Monoclinic Ba2LaNbSe6 from first principles

This crystal was modelled from Ba2LaNbO6 (C2/m) by replacing O by Se.

VASP relaxed the cell in PBE, with PBE PAW potentials (Se, Nb_sv, Ba_sv, La), a 520 eV cutoff, Gaussian smearing of 0.02 eV. That geometry also served for the hybrid PBE0@PBE (GPAW). A copy was also relaxed with the machine-learned potential SevenNet-l3i5.

Computing times, on virtual CPUs of a shared server
Method | k-points | One run
PBE (VASP) | 4×4×4 | not given
PBE0@PBE (GPAW) | 2×2×2 | 6.6 min on 4 CPUs
SevenNet-l3i5 | n/a | under 1 s on 1 CPU
One run is the wall time to compute the 10-atom cell from scratch, at fixed geometry with those k-points, plus any analysis of its bands, orbitals and charges, which differs between methods.

A machine-learned potential finds that this structure, once disturbed, distorts and gains at least 10 meV per atom.

The crystal is monoclinic (C2/m). Its primitive cell in POSCAR format:
Ba2LaNbSe6
1.0
6.4661 -3.7689 -0.0185
6.4661 3.7689 -0.0185
-4.3579 0 6.4258
Se Nb Ba La
6 1 2 1
Direct
0.2695 0.2695 0.6777
0.7305 0.7305 0.3223
0.7927 0.3133 0.8217
0.6867 0.2073 0.1783
0.2073 0.6867 0.1783
0.3133 0.7927 0.8217
0.5 0.5 0
0.7568 0.7568 0.7724
0.2432 0.2432 0.2276
0 0 0.5

Ba has 5 Se at 3.31 to 3.39 Å; La has 6 Se at 2.94 Å; Nb has 6 Se at 2.59 to 2.60 Å.

Property | Method and value
Band gap (eV) | PBE gives 0.43, PBE0@PBE gives 2.06
Formation energy (eV/atom) | PBE gives −1.503, SevenNet-l3i5 gives −1.536
Volume per atom (Å³) | PBE gives 31.26, SevenNet-l3i5 gives 31.09
Harmonic-mean electron mass (m_e) | PBE gives 0.418
Harmonic-mean hole mass (m_e) | PBE gives 1.22

In PBE the gap is direct; the valence edge is mainly Se p; the conduction edge is mainly Nb d.

At 0 K, SevenNet-l3i5 finds it unstable against strain.